Relaxed structures: InCu7O4

Biaxial strain was applied to InCu7O4 in the (001) plane. Positive strain is tensile. Indices refer to the conventional cell of the ordered crystal (C2/m). The atoms and the rest of the lattice relaxed, so that the only stress is the imposed one.

InCu7O4 (C2/m), +0.75% biaxial strain in the (001) plane, relaxed in r2SCAN (VASP):
{"group": "C2/m", "cell": {"a": 6.431, "b": 6.043, "c": 8.947, "beta": 99.89}, "sites": [["Cu", "2a", 0, 0, 0], ["Cu", "2b", 0, 0.5, 0], ["Cu", "2d", 0, 0.5, 0.5], ["Cu", "8j", 0.2153, 0.2544, 0.7778], ["In", "2c", 0, 0, 0.5], ["O", "4i", 0.2198, 0.5, 0.6592], ["O", "4i", 0.2247, 0, 0.894]]}

InCu7O4 (C2/m), +0.75% biaxial strain in the (001) plane, relaxed in PBE (GPAW):
{"group": "C2/m", "cell": {"a": 6.527, "b": 6.101, "c": 9.108, "beta": 99.65}, "sites": [["Cu", "2a", 0, 0, 0], ["Cu", "2b", 0, 0.5, 0], ["Cu", "2d", 0, 0.5, 0.5], ["Cu", "8j", 0.2155, 0.2549, 0.777], ["In", "2c", 0, 0, 0.5], ["O", "4i", 0.221, 0.5, 0.657], ["O", "4i", 0.2251, 0, 0.8936]]}

InCu7O4 (C2/m), +1.5% biaxial strain in the (001) plane, relaxed in r2SCAN (VASP):
{"group": "C2/m", "cell": {"a": 6.479, "b": 6.088, "c": 8.836, "beta": 99.76}, "sites": [["Cu", "2a", 0, 0, 0], ["Cu", "2b", 0, 0.5, 0], ["Cu", "2d", 0, 0.5, 0.5], ["Cu", "8j", 0.2155, 0.2538, 0.7778], ["In", "2c", 0, 0, 0.5], ["O", "4i", 0.2196, 0.5, 0.6598], ["O", "4i", 0.2256, 0, 0.8945]]}

InCu7O4 (C2/m), +1.5% biaxial strain in the (001) plane, relaxed in PBE (GPAW):
{"group": "C2/m", "cell": {"a": 6.575, "b": 6.146, "c": 8.991, "beta": 99.48}, "sites": [["Cu", "2a", 0, 0, 0], ["Cu", "2b", 0, 0.5, 0], ["Cu", "2d", 0, 0.5, 0.5], ["Cu", "8j", 0.2156, 0.2546, 0.7772], ["In", "2c", 0, 0, 0.5], ["O", "4i", 0.2207, 0.5, 0.6574], ["O", "4i", 0.2261, 0, 0.8941]]}

InCu7O4 (C2/m), +2.25% biaxial strain in the (001) plane, relaxed in r2SCAN (VASP):
{"group": "C2/m", "cell": {"a": 6.527, "b": 6.133, "c": 8.715, "beta": 99.63}, "sites": [["Cu", "2a", 0, 0, 0], ["Cu", "2b", 0, 0.5, 0], ["Cu", "2d", 0, 0.5, 0.5], ["Cu", "8j", 0.216, 0.2532, 0.7777], ["In", "2c", 0, 0, 0.5], ["O", "4i", 0.2197, 0.5, 0.6603], ["O", "4i", 0.2266, 0, 0.895]]}

InCu7O4 (C2/m), +2.25% biaxial strain in the (001) plane, relaxed in PBE (GPAW):
{"group": "C2/m", "cell": {"a": 6.624, "b": 6.192, "c": 8.873, "beta": 99.4}, "sites": [["Cu", "2a", 0, 0, 0], ["Cu", "2b", 0, 0.5, 0], ["Cu", "2d", 0, 0.5, 0.5], ["Cu", "8j", 0.216, 0.2542, 0.7773], ["In", "2c", 0, 0, 0.5], ["O", "4i", 0.2208, 0.5, 0.6579], ["O", "4i", 0.2269, 0, 0.8945]]}

InCu7O4 (C2/m), +2.25% biaxial strain in the (001) plane, other dimensions held, relaxed in r2SCAN (VASP):
{"group": "C2/m", "cell": {"a": 6.527, "b": 6.133, "c": 9.067, "beta": 100.19}, "sites": [["Cu", "2a", 0, 0, 0], ["Cu", "2b", 0, 0.5, 0], ["Cu", "2d", 0, 0.5, 0.5], ["Cu", "8j", 0.2119, 0.2543, 0.7798], ["In", "2c", 0, 0, 0.5], ["O", "4i", 0.2115, 0.5, 0.663], ["O", "4i", 0.2244, 0, 0.8946]]}

InCu7O4 (C2/m), +2.25% biaxial strain in the (001) plane, other dimensions held, relaxed in PBE (GPAW):
{"group": "C2/m", "cell": {"a": 6.624, "b": 6.192, "c": 9.229, "beta": 100.0}, "sites": [["Cu", "2a", 0, 0, 0], ["Cu", "2b", 0, 0.5, 0], ["Cu", "2d", 0, 0.5, 0.5], ["Cu", "8j", 0.2118, 0.2552, 0.7794], ["In", "2c", 0, 0, 0.5], ["O", "4i", 0.2128, 0.5, 0.6609], ["O", "4i", 0.2246, 0, 0.8942]]}
